Relaxed structures: Ti7C2N5

The amount of P in Ti7C2N5 was varied, by putting it in place of one N atom (site 2 of 3) in cells of 28 and 14 atoms. In each cell the atoms and the lattice relaxed.

Ti7C2N5 (C2/m), relaxed in r2SCAN (VASP):
{"group": "C2/m", "cell": {"a": 10.001, "b": 3.016, "c": 9.053, "beta": 95.8}, "sites": [["C", "4i", 0.1438, 0.5, 0.5727], ["N", "2b", 0, 0.5, 0], ["N", "4i", 0.069, 0, 0.2824], ["N", "4i", 0.2152, 0, 0.8592], ["Ti", "2c", 0, 0, 0.5], ["Ti", "4i", 0.0744, 0.5, 0.7843], ["Ti", "4i", 0.1419, 0, 0.0715], ["Ti", "4i", 0.2141, 0.5, 0.3583]]}

Ti7C2N5 (C2/m), relaxed in PBEsol (VASP):
{"group": "C2/m", "cell": {"a": 9.919, "b": 2.992, "c": 8.98, "beta": 95.8}, "sites": [["C", "4i", 0.1438, 0.5, 0.5725], ["N", "2b", 0, 0.5, 0], ["N", "4i", 0.0692, 0, 0.283], ["N", "4i", 0.2151, 0, 0.8589], ["Ti", "2c", 0, 0, 0.5], ["Ti", "4i", 0.0739, 0.5, 0.7851], ["Ti", "4i", 0.142, 0, 0.0714], ["Ti", "4i", 0.2137, 0.5, 0.3574]]}

P substituting for N (site 2 of 3) in Ti7C2N5 (C2/m), 10% P, relaxed in r2SCAN (VASP):
28
Lattice="-5.068 1.5307 0.0003 -0.0009 6.1195 0.0021 0.9214 -3.063 -9.1366" pbc="T T T"
Ti -2.71 -1.517 -8.639
Ti -2.788 1.519 -8.48
N -1.439 0.007 -7.903
N -1.403 3.044 -7.887
Ti -0.135 -1.431 -7.204
Ti -0.116 1.422 -7.243
N -3.709 1.527 -6.554
P -3.712 4.586 -6.541
Ti -2.243 0.082 -5.779
Ti -2.219 2.977 -5.803
C -0.886 1.521 -5.195
C -0.928 4.598 -5.201
Ti -4.593 1.525 -4.56
Ti 0.418 3.061 -4.406
C -3.207 0.005 -3.874
C -3.204 3.054 -3.878
Ti -1.841 4.599 -3.265
Ti -1.853 1.523 -3.233
N -0.432 -0.006 -2.568
N -0.444 3.065 -2.547
Ti -4.106 3.054 -1.969
Ti -4.109 6.126 -1.964
N -2.738 1.522 -1.336
N -2.76 4.596 -1.285
Ti -1.362 3.057 -0.697
Ti -1.371 6.119 -0.661
N -0.015 1.541 -0.037
N -0.012 4.578 -0.034

P substituting for N (site 2 of 3) in Ti7C2N5 (C2/m), 10% P, relaxed in PBEsol (VASP):
28
Lattice="-5.0251 1.5179 0.0002 -0.0007 6.0691 0.0021 0.9134 -3.0379 -9.0591" pbc="T T T"
Ti -2.69 -1.506 -8.567
Ti -2.764 1.507 -8.412
N -1.437 0.006 -7.829
N -1.391 3.022 -7.813
Ti -0.132 -1.417 -7.158
Ti -0.112 1.407 -7.189
N -3.674 1.515 -6.494
P -3.682 4.547 -6.479
Ti -2.197 2.949 -5.764
Ti -2.22 0.084 -5.744
C -0.916 4.558 -5.159
C -0.87 1.51 -5.15
Ti -4.551 1.51 -4.52
Ti 0.416 3.037 -4.363
C -3.178 0.004 -3.846
C -3.177 3.03 -3.85
Ti -1.829 1.51 -3.204
Ti -1.822 4.56 -3.227
N -0.43 -0.006 -2.553
N -0.443 3.04 -2.524
Ti -4.077 3.029 -1.944
Ti -4.079 6.076 -1.942
N -2.717 1.51 -1.328
N -2.738 4.558 -1.277
Ti -1.36 3.031 -0.685
Ti -1.365 6.07 -0.657
N -0.016 1.526 -0.031
N -0.013 4.543 -0.03

P substituting for N (site 2 of 3) in Ti7C2N5 (C2/m), 20% P, relaxed in r2SCAN (VASP):
14
Lattice="0 -3.0665 0 -5.1265 1.5333 -0.0167 0.902 0 -9.4049" pbc="T T T"
Ti -2.799 -1.533 -8.958
N -1.481 0 -8.235
Ti -0.266 -1.533 -7.582
P -3.769 -1.533 -6.756
Ti -2.201 0 -5.794
C -0.906 -1.533 -5.288
Ti -4.691 -1.533 -4.512
C -3.237 0 -3.953
Ti -1.884 -1.533 -3.288
N -0.439 0 -2.62
Ti -4.16 0 -2.036
N -2.78 -1.533 -1.391
Ti -1.371 0 -0.755
N -0.039 -1.533 -0.082

P substituting for N (site 2 of 3) in Ti7C2N5 (C2/m), 20% P, relaxed in PBEsol (VASP):
14
Lattice="0 -3.0386 0 -5.0833 1.5193 -0.0246 0.8797 0 -9.3175" pbc="T T T"
Ti -2.798 -1.519 -8.876
N -1.503 0 -8.141
Ti -0.274 -1.519 -7.539
P -3.754 -1.519 -6.689
Ti -2.17 0 -5.772
C -0.886 -1.519 -5.246
Ti -4.645 -1.519 -4.465
C -3.208 0 -3.929
Ti -1.862 -1.519 -3.262
N -0.443 0 -2.596
Ti -4.132 0 -2.012
N -2.763 -1.519 -1.387
Ti -1.382 0 -0.748
N -0.046 -1.519 -0.074
